Computed properties of La2PtZnSi2 (P-6m2)

La2PtZnSi2 was built from La2CuZnSi2 (P-6m2) by replacing Cu by Pt.

We optimised the atoms and lattice with plane-wave r2SCAN in our DFT code, keeping the symmetry. For comparison we relaxed it with PBEsol (our DFT code).

Computing times, on virtual CPUs of a shared AMD EPYC server
Method | k-points | One run
r2SCAN (our DFT code) | 10×10×4 | 45 s on 1 CPU
PBEsol (our DFT code) | 10×10×4 | 34 s on 1 CPU
MS2 (VASP) | 10×10×4 | not given
OFR2 (VASP) | 10×10×4 | not given
HSE06 (our DFT code) | 8×8×3 | 61 s on 2 CPUs
One run is the wall time to compute the 6-atom cell from scratch, at fixed geometry with those k-points, plus any analysis of its bands, orbitals and charges, which differs between methods.

The plasma energy is the unscreened one, from the bands' slopes on the Fermi surface, which was sampled on a fine grid of its own, and not on the k-mesh. It is not the plasmon's energy, which is shifted by transitions between bands. Among metals that have been measured, Drude fits to optical data mostly come within 10% of such values for simple and noble metals. They are up to about 40% lower for transition metals and their compounds, and lower still for strongly correlated ones. The mean over directions is a root mean square, and can be far from the value in any one direction: here the values in the basal plane and along c differ by a factor of up to 1.8. Spin-orbit coupling can matter with Pt: in tests on metals with 5d elements, it lowered the plasma energy by 5% typically and 17% at most. The product ρλ of resistivity and mean free path follows from the Fermi surface alone, which was sampled on a fine grid of its own, and not on the k-mesh. It assumes one mean free path λ for all electrons, and gives neither ρ nor λ by itself. The smaller it is, the less resistivity a thin film's or wire's surfaces add. As a guide to real films it is rough: among metals that have been measured, fits to resistivity against thickness match it for some, and are larger for most, at times tenfold. The mean over directions is a harmonic one, and can be far from the value in any one direction: here the values in the basal plane and along c differ by a factor of up to 2.1. Spin-orbit coupling can matter with Pt: in tests on W and Pt, it raised ρλ by 10 to 25%.

The crystal is hexagonal, P-6m2 (No. 187), with a = 4.247 Å, c = 8.691 Å. Its sites are Si 1d (1/3, 2/3, 1/2), 1e (2/3, 1/3, 0); Pt 1c (1/3, 2/3, 0); Zn 1f (2/3, 1/3, 1/2); La 2g (0, 0, 0.237).

Method | Formation energy (eV/atom) | Volume per atom (Å³) | Drude plasma energy (mean over directions), in eV | Resistivity times mean free path, ρλ (mean over directions), in 10⁻¹⁶ Ω m²
r2SCAN | −0.975 | 22.63 | 2.47 | 21.9
PBEsol | −0.891 | 21.82 | 2.70 | 19.2

It has no band gap in r2SCAN. It has none in HSE06 either.

At 0 K, PBEsol finds an imaginary vibration in a supercell of 192 atoms, which may only come from too few k-points.